Relaxed structures: Fe3Ni

The crystal structure of Fe3Ni was changed from R-3m to P4/mmm or Cmmm. The composition was held, and the atoms and the lattice relaxed within each structure's symmetry.

Fe3Ni (R-3m), spin-polarized, relaxed in r2SCAN (VASP):
{"group": "R-3m", "cell": {"a": 8.036, "c": 2.463}, "sites": [["Fe", "9d", 0, 0.5, 0.5], ["Ni", "3b", 0, 0, 0.5]]}

Fe3Ni (R-3m), spin-polarized, relaxed in MS0 (VASP):
{"group": "R-3m", "cell": {"a": 7.983, "c": 2.451}, "sites": [["Fe", "9d", 0, 0.5, 0.5], ["Ni", "3b", 0, 0, 0.5]]}

Fe3Ni (R-3m), spin-polarized, relaxed in vdW-DF-cx (SIESTA):
{"group": "R-3m", "cell": {"a": 7.979, "c": 2.442}, "sites": [["Fe", "9d", 0, 0.5, 0.5], ["Ni", "3b", 0, 0, 0.5]]}

Fe3Ni (P4/mmm), spin-polarized, unstable to distortion according to a learned potential, relaxed in r2SCAN (VASP):
{"group": "P4/mmm", "cell": {"a": 3.987, "c": 2.907}, "sites": [["Fe", "1a", 0, 0, 0], ["Fe", "2e", 0, 0.5, 0.5], ["Ni", "1c", 0.5, 0.5, 0]]}

Fe3Ni (P4/mmm), spin-polarized, unstable to distortion according to a learned potential, relaxed in MS0 (VASP):
{"group": "P4/mmm", "cell": {"a": 4.038, "c": 2.802}, "sites": [["Fe", "1a", 0, 0, 0], ["Fe", "2e", 0, 0.5, 0.5], ["Ni", "1c", 0.5, 0.5, 0]]}

Fe3Ni (P4/mmm), spin-polarized, unstable to distortion according to a learned potential, relaxed in vdW-DF-cx (SIESTA):
{"group": "P4/mmm", "cell": {"a": 3.911, "c": 2.93}, "sites": [["Fe", "1a", 0, 0, 0], ["Fe", "2e", 0, 0.5, 0.5], ["Ni", "1c", 0.5, 0.5, 0]]}

Fe3Ni (Cmmm), spin-polarized, relaxed in r2SCAN (VASP):
{"group": "Cmmm", "cell": {"a": 2.982, "b": 3.928, "c": 7.823}, "sites": [["Fe", "2a", 0, 0, 0], ["Fe", "4l", 0, 0.5, 0.2553], ["Ni", "2d", 0, 0, 0.5]]}

Fe3Ni (Cmmm), spin-polarized, relaxed in MS0 (VASP):
{"group": "Cmmm", "cell": {"a": 3.068, "b": 3.855, "c": 7.612}, "sites": [["Fe", "2a", 0, 0, 0], ["Fe", "4l", 0, 0.5, 0.2557], ["Ni", "2d", 0, 0, 0.5]]}

Fe3Ni (Cmmm), spin-polarized, relaxed in vdW-DF-cx (SIESTA):
{"group": "Cmmm", "cell": {"a": 2.864, "b": 3.923, "c": 7.873}, "sites": [["Fe", "2a", 0, 0, 0], ["Fe", "4l", 0, 0.5, 0.2514], ["Ni", "2d", 0, 0, 0.5]]}
